Relaxed structures: Sc3AlIn2N6

In Sc3AlIn2N6, every Al atom was replaced by Ga or Y. Each began in the structure of Sc3AlIn2N6, and the atoms and the lattice relaxed within its symmetry.

Sc3AlIn2N6 (C2/m), relaxed in LDA (VASP):
{"group": "C2/m", "cell": {"a": 9.954, "b": 4.442, "c": 6.289, "beta": 108.75}, "sites": [["Al", "2a", 0, 0, 0], ["In", "4i", 0.1688, 0.5, 0.3295], ["N", "2b", 0, 0.5, 0], ["N", "2d", 0, 0.5, 0.5], ["N", "4i", 0.1542, 0, 0.8442], ["N", "4i", 0.1587, 0, 0.3138], ["Sc", "2c", 0, 0, 0.5], ["Sc", "4i", 0.1637, 0.5, 0.8368]]}

Sc3In2GaN6 (C2/m), relaxed in LDA (VASP):
{"group": "C2/m", "cell": {"a": 10.028, "b": 4.462, "c": 6.324, "beta": 108.96}, "sites": [["Ga", "2a", 0, 0, 0], ["In", "4i", 0.1672, 0.5, 0.33], ["N", "2b", 0, 0.5, 0], ["N", "2d", 0, 0.5, 0.5], ["N", "4i", 0.1593, 0, 0.8392], ["N", "4i", 0.1602, 0, 0.3178], ["Sc", "2c", 0, 0, 0.5], ["Sc", "4i", 0.1643, 0.5, 0.8368]]}

Sc3YIn2N6 (C2/m), relaxed in LDA (VASP):
{"group": "C2/m", "cell": {"a": 10.255, "b": 4.585, "c": 6.459, "beta": 109.16}, "sites": [["In", "4i", 0.1684, 0.5, 0.3319], ["N", "2b", 0, 0.5, 0], ["N", "2d", 0, 0.5, 0.5], ["N", "4i", 0.1651, 0, 0.8333], ["N", "4i", 0.1696, 0, 0.3387], ["Sc", "2c", 0, 0, 0.5], ["Sc", "4i", 0.1655, 0.5, 0.8274], ["Y", "2a", 0, 0, 0]]}
